Relaxed structures: Al3InAs4

Hydrostatic pressure was applied to Al3InAs4. The atoms and the lattice relaxed at each pressure.

Al3InAs4 (P-43m), at 1.5 GPa, relaxed in r2SCAN (our DFT code):
{"group": "P-43m", "cell": {"a": 5.741}, "sites": [["Al", "3c", 0, 0.5, 0.5], ["As", "4e", 0.2606, 0.2606, 0.2606], ["In", "1a", 0, 0, 0]]}

Al3InAs4 (P-43m), at 1.5 GPa, relaxed in PBEsol (our DFT code):
{"group": "P-43m", "cell": {"a": 5.731}, "sites": [["Al", "3c", 0, 0.5, 0.5], ["As", "4e", 0.2604, 0.2604, 0.2604], ["In", "1a", 0, 0, 0]]}

Al3InAs4 (P-43m), at 1.5 GPa, relaxed in BLYP (VASP):
{"group": "P-43m", "cell": {"a": 5.875}, "sites": [["Al", "3c", 0, 0.5, 0.5], ["As", "4e", 0.2611, 0.2611, 0.2611], ["In", "1a", 0, 0, 0]]}

Al3InAs4 (P-43m), at 1.5 GPa, relaxed in LDA (CP2K):
{"group": "P-43m", "cell": {"a": 5.69}, "sites": [["Al", "3c", 0, 0.5, 0.5], ["As", "4e", 0.2608, 0.2608, 0.2608], ["In", "1a", 0, 0, 0]]}

Al3InAs4 (P-43m), at 3 GPa, relaxed in r2SCAN (our DFT code):
{"group": "P-43m", "cell": {"a": 5.706}, "sites": [["Al", "3c", 0, 0.5, 0.5], ["As", "4e", 0.2608, 0.2608, 0.2608], ["In", "1a", 0, 0, 0]]}

Al3InAs4 (P-43m), at 3 GPa, relaxed in PBEsol (our DFT code):
{"group": "P-43m", "cell": {"a": 5.694}, "sites": [["Al", "3c", 0, 0.5, 0.5], ["As", "4e", 0.2606, 0.2606, 0.2606], ["In", "1a", 0, 0, 0]]}

Al3InAs4 (P-43m), at 3 GPa, relaxed in BLYP (VASP):
{"group": "P-43m", "cell": {"a": 5.829}, "sites": [["Al", "3c", 0, 0.5, 0.5], ["As", "4e", 0.2613, 0.2613, 0.2613], ["In", "1a", 0, 0, 0]]}

Al3InAs4 (P-43m), at 3 GPa, relaxed in LDA (CP2K):
{"group": "P-43m", "cell": {"a": 5.655}, "sites": [["Al", "3c", 0, 0.5, 0.5], ["As", "4e", 0.261, 0.261, 0.261], ["In", "1a", 0, 0, 0]]}

Al3InAs4 (P-43m), at 6 GPa, relaxed in r2SCAN (our DFT code):
{"group": "P-43m", "cell": {"a": 5.642}, "sites": [["Al", "3c", 0, 0.5, 0.5], ["As", "4e", 0.261, 0.261, 0.261], ["In", "1a", 0, 0, 0]]}

Al3InAs4 (P-43m), at 6 GPa, relaxed in PBEsol (our DFT code):
{"group": "P-43m", "cell": {"a": 5.629}, "sites": [["Al", "3c", 0, 0.5, 0.5], ["As", "4e", 0.2608, 0.2608, 0.2608], ["In", "1a", 0, 0, 0]]}

Al3InAs4 (P-43m), at 6 GPa, relaxed in BLYP (VASP):
{"group": "P-43m", "cell": {"a": 5.75}, "sites": [["Al", "3c", 0, 0.5, 0.5], ["As", "4e", 0.2615, 0.2615, 0.2615], ["In", "1a", 0, 0, 0]]}

Al3InAs4 (P-43m), at 6 GPa, relaxed in LDA (CP2K):
{"group": "P-43m", "cell": {"a": 5.592}, "sites": [["Al", "3c", 0, 0.5, 0.5], ["As", "4e", 0.2613, 0.2613, 0.2613], ["In", "1a", 0, 0, 0]]}
